Relaxed structures: H2O

Biaxial strain was applied to H2O in the (001) plane. Positive strain is tensile. The atoms and the rest of the lattice relaxed, so that the only stress is the imposed one.

H2O (I41/amd), -1% biaxial strain in the (001) plane, relaxed in PBE+D3(BJ) (VASP) (doubtful):
{"group": "I4_1/amd", "origin": 2, "cell": {"a": 4.653, "c": 6.798}, "sites": [["H", "16h", 0, 0.0804, 0.1986], ["O", "8e", 0, 0.25, 0.1103]]}

H2O (I41/amd), -0.5% biaxial strain in the (001) plane, relaxed in PBE+D3(BJ) (VASP) (doubtful):
{"group": "I4_1/amd", "origin": 2, "cell": {"a": 4.676, "c": 6.779}, "sites": [["H", "16h", 0, 0.0812, 0.1982], ["O", "8e", 0, 0.25, 0.1099]]}

H2O (I41/amd), +0.5% biaxial strain in the (001) plane, relaxed in PBE+D3(BJ) (VASP) (doubtful):
{"group": "I4_1/amd", "origin": 2, "cell": {"a": 4.723, "c": 6.754}, "sites": [["H", "16h", 0, 0.0827, 0.1981], ["O", "8e", 0, 0.25, 0.1097]]}

H2O (I41/amd), +1% biaxial strain in the (001) plane, relaxed in PBE+D3(BJ) (VASP) (doubtful):
{"group": "I4_1/amd", "origin": 2, "cell": {"a": 4.747, "c": 6.741}, "sites": [["H", "16h", 0, 0.0835, 0.198], ["O", "8e", 0, 0.25, 0.1095]]}

H2O (I41/amd), +1% biaxial strain in the (001) plane, other dimensions held, relaxed in PBE+D3(BJ) (VASP) (doubtful):
{"group": "I4_1/amd", "origin": 2, "cell": {"a": 4.747, "c": 6.766}, "sites": [["H", "16h", 0, 0.0836, 0.1978], ["O", "8e", 0, 0.25, 0.1096]]}
